Ca2SiGeO6 (R-3m)

This crystal was built from CaSiO3 (Pm-3m) by making a 2 + 2 superlattice of Si and Ge (111) planes.

How was it computed?
The geometry is from HSE06 (our DFT code, 420 eV cutoff) under symmetry constraints. Values from r2SCAN (our DFT code) follow a separate relaxation.

Computing times, on virtual CPUs of a shared AMD EPYC server
Method | k-points | One run
HSE06 (our DFT code) | 5×5×5 | 96 s on 4 CPUs
HSE06 (VASP) | 3×3×3 | not given
r2SCAN (our DFT code) | 5×5×5 | 50 s on 1 CPU
SCAN (VASP) | 5×5×5 | not given
DD-r2SCANH (our DFT code) | 3×3×3 | 66 s on 2 CPUs
One run is the wall time to compute the 20-atom cell from scratch, at fixed geometry with those k-points, plus any analysis of its bands, orbitals and charges, which differs between methods. One run of DD-r2SCANH (our DFT code) leaves out the run for its permittivity. Semilocal runs correct the energies, forces and stresses of HSE06 (VASP) for a coarse k-mesh, and a single run's time leaves them out.

A machine-learned potential finds that this structure, once disturbed, distorts and gains at least 20 meV per atom.

Where are the atoms?
The crystal is trigonal (R-3m). Its primitive cell in extended XYZ format, in Å:
20
Lattice="2.5785 -4.466 0 -2.5785 -4.466 0 0 2.9773 -8.4357" pbc="T T T"
O -1.256 -2.252 -0.061
O -1.289 -2.233 -6.327
O 1.256 -0.725 -4.157
O 1.289 -3.722 -2.109
O 0 -4.427 -0.061
O 0 -4.466 -6.327
O 0 1.45 -4.157
O 0 -1.489 -2.109
O 1.256 -2.252 -0.061
O 1.289 -2.233 -6.327
O -1.256 -0.725 -4.157
O -1.289 -3.722 -2.109
Ge 0 -2.977 -7.425
Ge 0 -5.955 -5.229
Si 0 0 -3.126
Si 0 -2.977 -1.092
Ca 0 0 -0.03
Ca 0 0 -6.327
Ca 0 -2.977 -4.188
Ca 0 -5.955 -2.109

What does the calculation predict?
Property | Method and value
Band gap (eV) | HSE06 gives 3.96, r2SCAN gives 2.85
Formation energy (eV/atom) | HSE06 gives −2.577, r2SCAN gives −2.745
Volume per atom (Å³) | HSE06 gives 9.71, r2SCAN gives 9.74

In HSE06 the gap is direct in this ordered cell; the valence edge is mainly O p; the conduction edge is mainly Ge s, Si s and O s. The hybrid DD-r2SCANH in our DFT code disagrees on the band gap, giving 5.44 eV. Local-orbital AM05 in the program SIESTA disagrees on the band gap, giving 1.79 eV. rMGGAC in the program VASP has no result, as it failed a test of convergence.

What is known of its stability?
At 0 K, the machine-learned potential MACE-MPA-0 finds it unstable, with imaginary vibration at the zone centre (down to 182i cm⁻¹).